Relaxed structures: Sc4Al3N7

The Al and Sc atoms of Sc4Al3N7 were arranged in different patterns on the sites that they share. All patterns used one cell of 14 atoms with 7 of these sites, and the atoms and the lattice relaxed.

Sc4Al3N7 (R-3m), R-3m order with 29% unlike pairs, relaxed in r2SCAN (VASP):
{"group": "R-3m", "cell": {"a": 3.058, "c": 52.298}, "sites": [["Al", "3a", 0, 0, 0], ["Al", "6c", 0, 0, 0.1445], ["N", "3b", 0, 0, 0.5], ["N", "6c", 0, 0, 0.0723], ["N", "6c", 0, 0, 0.2102], ["N", "6c", 0, 0, 0.3549], ["Sc", "6c", 0, 0, 0.2864], ["Sc", "6c", 0, 0, 0.431]]}

Sc4Al3N7 (R-3m), R-3m order with 29% unlike pairs, relaxed in PBEsol (VASP):
{"group": "R-3m", "cell": {"a": 3.048, "c": 52.03}, "sites": [["Al", "3a", 0, 0, 0], ["Al", "6c", 0, 0, 0.1444], ["N", "3b", 0, 0, 0.5], ["N", "6c", 0, 0, 0.0722], ["N", "6c", 0, 0, 0.2105], ["N", "6c", 0, 0, 0.355], ["Sc", "6c", 0, 0, 0.2864], ["Sc", "6c", 0, 0, 0.4309]]}

Sc4Al3N7 (R-3m), R-3m order with 43% unlike pairs, relaxed in r2SCAN (VASP):
{"group": "R-3m", "cell": {"a": 3.062, "c": 52.145}, "sites": [["Al", "3b", 0, 0, 0.5], ["Al", "6c", 0, 0, 0.0725], ["N", "3a", 0, 0, 0], ["N", "6c", 0, 0, 0.1451], ["N", "6c", 0, 0, 0.2824], ["N", "6c", 0, 0, 0.4274], ["Sc", "6c", 0, 0, 0.2138], ["Sc", "6c", 0, 0, 0.3588]]}

Sc4Al3N7 (R-3m), R-3m order with 43% unlike pairs, relaxed in PBEsol (VASP):
{"group": "R-3m", "cell": {"a": 3.053, "c": 51.854}, "sites": [["Al", "3b", 0, 0, 0.5], ["Al", "6c", 0, 0, 0.0724], ["N", "3a", 0, 0, 0], ["N", "6c", 0, 0, 0.1449], ["N", "6c", 0, 0, 0.2826], ["N", "6c", 0, 0, 0.4275], ["Sc", "6c", 0, 0, 0.2138], ["Sc", "6c", 0, 0, 0.3587]]}

Sc4Al3N7 (R-3m), R-3m order with 14% unlike pairs, relaxed in r2SCAN (VASP):
{"group": "R-3m", "cell": {"a": 3.053, "c": 52.453}, "sites": [["Al", "3a", 0, 0, 0], ["Al", "6c", 0, 0, 0.2893], ["N", "3b", 0, 0, 0.5], ["N", "6c", 0, 0, 0.0654], ["N", "6c", 0, 0, 0.2172], ["N", "6c", 0, 0, 0.3553], ["Sc", "6c", 0, 0, 0.1414], ["Sc", "6c", 0, 0, 0.4241]]}

Sc4Al3N7 (R-3m), R-3m order with 14% unlike pairs, relaxed in PBEsol (VASP):
{"group": "R-3m", "cell": {"a": 3.043, "c": 52.204}, "sites": [["Al", "3b", 0, 0, 0.5], ["Al", "6c", 0, 0, 0.211], ["N", "3a", 0, 0, 0], ["N", "6c", 0, 0, 0.1446], ["N", "6c", 0, 0, 0.283], ["N", "6c", 0, 0, 0.4342], ["Sc", "6c", 0, 0, 0.0756], ["Sc", "6c", 0, 0, 0.3585]]}
